Relaxed structures: Zn8S3Se2Te3

One point defect at a time was put into Zn8S3Se2Te3: Te vacancy (site 2 of 3); Te vacancy (site 3 of 3). The perfect cell has 32 atoms. Its lattice was held, and the atoms relaxed.

Zn8S3Se2Te3 (Pm), relaxed in PBEsol:
{"group": "Pm", "cell": {"a": 6.965, "b": 4.034, "c": 13.355, "beta": 100.25}, "sites": [["S", "1a", 0.4355, 0, 0.31], ["S", "1b", 0.1987, 0.5, 0.0691], ["S", "1b", 0.4368, 0.5, 0.8164], ["Se", "1b", 0.6758, 0.5, 0.5552], ["Se", "1b", 0.9372, 0.5, 0.3109], ["Te", "1a", 0.1919, 0, 0.5606], ["Te", "1a", 0.6835, 0, 0.0639], ["Te", "1a", 0.9395, 0, 0.8136], ["Zn", "1a", 0.133, 0, 0.3641], ["Zn", "1a", 0.3584, 0, 0.1327], ["Zn", "1a", 0.6011, 0, 0.8684], ["Zn", "1a", 0.858, 0, 0.6153], ["Zn", "1b", 0.151, 0.5, 0.8886], ["Zn", "1b", 0.3889, 0.5, 0.6396], ["Zn", "1b", 0.609, 0.5, 0.3662], ["Zn", "1b", 0.9016, 0.5, 0.1255]]}

A neutral Te vacancy (site 2 of 3) in Zn8S3Se2Te3 (Pm), 32-atom cell, relaxed in PBEsol:
31
Lattice="-6.9652 4.0341 0.0142 -6.9652 -4.0341 0.0142 4.6167 0 13.1327" pbc="T T T"
S -5.797 -1.957 0.885
Te -2.201 0 0.939
S -5.797 1.957 0.885
Zn -8.151 -1.41 1.368
Zn -8.151 1.41 1.368
Zn -4.665 0 1.737
Zn -12.347 0 1.836
Se -8.199 -1.944 3.931
Se -8.199 1.944 3.931
S -11.692 0 4.039
S -4.692 0 4.077
Zn -0.055 0 4.702
Zn -3.595 -2.01 4.783
Zn -6.947 0 4.799
Zn -3.595 2.01 4.783
Se -3.542 -2.023 7.291
Se -3.542 2.023 7.291
Te -6.908 0 7.401
Te 0.061 0 7.376
Zn -9.369 0 8.115
Zn -2.417 0 8.088
Zn -5.704 -1.991 8.507
Zn -5.704 1.991 8.507
Te -9.264 0 10.721
Te -2.218 0 10.727
S -5.683 -1.934 10.884
S -5.683 1.934 10.884
Zn 2.182 0 11.521
Zn -0.921 -2.049 11.658
Zn -0.921 2.049 11.658
Zn -4.531 0 11.918

A neutral Te vacancy (site 3 of 3) in Zn8S3Se2Te3 (Pm), 32-atom cell, relaxed in PBEsol:
31
Lattice="-6.9652 4.0341 0.0142 -6.9652 -4.0341 0.0142 4.6167 0 13.1327" pbc="T T T"
Te -2.219 0 0.479
S -5.675 -2.021 0.947
Te -9.248 0 0.871
S -5.675 2.021 0.947
Zn -7.938 -2.083 1.639
Zn -7.938 2.083 1.639
Zn -4.597 0 1.743
Zn -11.65 0 1.805
Se -8.172 -2.043 4.076
S -11.64 0 4.122
S -4.717 0 4.092
Se -8.172 2.043 4.076
Zn 0.046 0 4.807
Zn -3.619 -2.002 4.866
Zn -7.012 0 4.876
Zn -3.619 2.002 4.866
Se -3.682 -2.003 7.343
Se -3.682 2.003 7.343
Te -0.018 0 7.384
Te -7.424 0 7.51
Zn -2.498 0 8.001
Zn -5.913 -1.882 8.34
Zn -5.913 1.882 8.34
Zn -9.893 0 8.723
S -5.773 -1.982 10.68
Te -2.307 0 10.682
S -5.773 1.982 10.68
Zn 2.728 0 10.792
Zn -4.829 0 11.448
Zn -0.724 -1.704 11.823
Zn -0.724 1.704 11.823
